Relaxed structures: PtPdSi

In PtPdSi, one Si atom in 8 was replaced by Al or Ge. All runs used one cell of 24 atoms, in which the atoms and the lattice relaxed.

Al substituting for Si in PtPdSi (I-4m2), 1 in 8, relaxed in PBEsol (VASP):
{"group": "I-4m2", "cell": {"a": 8.027, "c": 11.339}, "sites": [["Al", "2a", 0, 0, 0], ["Pd", "8i", 0, 0.2482, 0.3759], ["Pd", "8i", 0, 0.2529, 0.8736], ["Pt", "8i", 0, 0.2495, 0.6248], ["Pt", "8i", 0, 0.255, 0.1275], ["Si", "2b", 0, 0, 0.5], ["Si", "4f", 0, 0.5, 0.5001], ["Si", "8h", 0.2499, 0.2501, 0.75]]}

Al substituting for Si in PtPdSi (I-4m2), 1 in 8, relaxed in r2SCAN (VASP):
{"group": "I-4m2", "cell": {"a": 8.063, "c": 11.396}, "sites": [["Al", "2a", 0, 0, 0], ["Pd", "8i", 0, 0.248, 0.376], ["Pd", "8i", 0, 0.2527, 0.8736], ["Pt", "8i", 0, 0.2496, 0.6248], ["Pt", "8i", 0, 0.255, 0.1275], ["Si", "2b", 0, 0, 0.5], ["Si", "4f", 0, 0.5, 0.5], ["Si", "8h", 0.25, 0.25, 0.75]]}

Ge substituting for Si in PtPdSi (I-4m2), 1 in 8, relaxed in PBEsol (VASP):
{"group": "I-4m2", "cell": {"a": 8.044, "c": 11.345}, "sites": [["Ge", "2a", 0, 0, 0], ["Pd", "8i", 0, 0.2488, 0.3756], ["Pd", "8i", 0, 0.2536, 0.8733], ["Pt", "8i", 0, 0.2493, 0.6247], ["Pt", "8i", 0, 0.2547, 0.1273], ["Si", "2b", 0, 0, 0.5], ["Si", "4f", 0, 0.5, 0.5001], ["Si", "8h", 0.2499, 0.2501, 0.75]]}

Ge substituting for Si in PtPdSi (I-4m2), 1 in 8, relaxed in r2SCAN (VASP):
{"group": "I-4m2", "cell": {"a": 8.089, "c": 11.385}, "sites": [["Ge", "2a", 0, 0, 0], ["Pd", "8i", 0, 0.2487, 0.3756], ["Pd", "8i", 0, 0.2537, 0.8732], ["Pt", "8i", 0, 0.2493, 0.6247], ["Pt", "8i", 0, 0.2549, 0.1274], ["Si", "2b", 0, 0, 0.5], ["Si", "4f", 0, 0.5, 0.5], ["Si", "8h", 0.25, 0.25, 0.25]]}
